Relaxed structures: AuCuSn2

A uniaxial stress strained AuCuSn2 along [001]. Positive strain is tensile. Indices refer to the conventional cell of the ordered crystal (Pnnm). On the hexagonal axes of the simpler crystal in which Cu and Au aren't told apart, [001] is of the type <11-20>. The atoms and the rest of the lattice relaxed, so that the only stress is the imposed one.

AuCuSn2 (Pnnm), -1% uniaxial strain along [001], relaxed in PBE (VASP):
{"group": "Pnnm", "cell": {"a": 5.331, "b": 7.462, "c": 4.349}, "sites": [["Au", "2d", 0, 0.5, 0.5], ["Cu", "2a", 0, 0, 0], ["Sn", "4g", 0.2317, 0.1605, 0.5]]}

AuCuSn2 (Pnnm), +1% uniaxial strain along [001], relaxed in PBE (VASP):
{"group": "Pnnm", "cell": {"a": 5.327, "b": 7.354, "c": 4.436}, "sites": [["Au", "2d", 0, 0.5, 0.5], ["Cu", "2a", 0, 0, 0], ["Sn", "4g", 0.2327, 0.1556, 0.5]]}

AuCuSn2 (Pnnm), +2% uniaxial strain along [001], relaxed in PBE (VASP):
{"group": "Pnnm", "cell": {"a": 5.316, "b": 7.32, "c": 4.48}, "sites": [["Au", "2d", 0, 0.5, 0.5], ["Cu", "2a", 0, 0, 0], ["Sn", "4g", 0.2332, 0.1537, 0.5]]}

AuCuSn2 (Pnnm), +2% uniaxial strain along [001], other dimensions held, relaxed in PBE (VASP):
{"group": "Pnnm", "cell": {"a": 5.33, "b": 7.404, "c": 4.48}, "sites": [["Au", "2d", 0, 0.5, 0.5], ["Cu", "2a", 0, 0, 0], ["Sn", "4g", 0.2329, 0.1553, 0.5]]}
